Crystal record: InGa2P2Sb (Cm)

The starting structure is that of GaP (F-43m), with 1/3 of the P replaced by Sb and 1/3 of the Ga replaced by In in one ordered arrangement.

Structure relaxed by r2SCAN in our DFT code. Also run on that structure: the hybrid HSE06 (our DFT code).

Computing times, on virtual CPUs of a shared AMD EPYC server
Method | k-points | One run
r2SCAN (our DFT code) | 7×7×5 | 70 s on 1 CPU
SCAN+rVV10 (VASP) | 7×7×5 | not given
LAK (VASP) | 7×7×5 | not given
HISS (our DFT code) | 4×4×3 | 65 s on 1 CPU
HSE06 (our DFT code) | 4×4×3 | 85 s on 1 CPU
One run is the wall time to compute the 6-atom cell from scratch, at fixed geometry with those k-points, plus any analysis of its bands, orbitals and charges, which differs between methods. Semilocal runs correct the energies, forces and stresses of HSE06 (our DFT code) for a coarse k-mesh, and a single run's time leaves them out.

Spin-orbit coupling is left out of the properties listed below, though the crystal holds Sb. The formation energy's elemental references include orthorhombic P. For the thermal conductivity, force constants were fitted to randomly displaced supercells, with k-meshes of their own, for the phonons' Boltzmann equation with three-phonon, four-phonon and isotope scattering. The crystal is perfect, ordered and at its 0 K volume, and conduction and scattering by electrons are left out. With r2SCAN or PBEsol, half of about 90 measured crystals came within a fifth and nine in ten within a factor of 2, not counting the softest and most anharmonic, for which no value is given. A random alloy can conduct several times less than an ordered one, and tens of times less if its masses differ widely. A learned potential lacks long-range dipole forces, and is typically 10 to 25% from DFT. The HSE06 k-mesh is coarse, which can put its gap about 0.1 eV off.

data_InGa2P2Sb
_symmetry_space_group_name_H-M 'Cm'
_symmetry_Int_Tables_number 8
_cell_length_a 13.575
_cell_length_b 4.115
_cell_length_c 5.842
_cell_angle_alpha 90
_cell_angle_beta 115.07
_cell_angle_gamma 90
loop_
_atom_site_label
_atom_site_fract_x
_atom_site_fract_y
_atom_site_fract_z
P1 0.5015 0 0.7259
P2 0.1718 0 0.4355
Ga1 0.6569 0 0.6405
Ga2 0.3317 0 0.3661
In1 0.0125 0 0.9953
Sb1 0.8256 0 0.0868

At 0 K, r2SCAN finds no imaginary vibration at the zone centre.

Property | Method and value
Band gap (eV) | r2SCAN gives 0.81, HSE06 gives 1.18
Formation energy (eV/atom) | r2SCAN gives −0.351
Volume per atom (Å³) | r2SCAN gives 24.63
Mean lattice thermal conductivity at 300 K (W/(m K)) | r2SCAN gives 24.4

In r2SCAN the gap is direct; the valence edge is mainly Sb p and P p; the conduction edge is mainly Ga s and P s. Local-orbital PBEsol in the program CP2K disagrees on the band gap, giving 0.21 eV. LDA in the program GPAW disagrees on the band gap, giving 0.24 eV.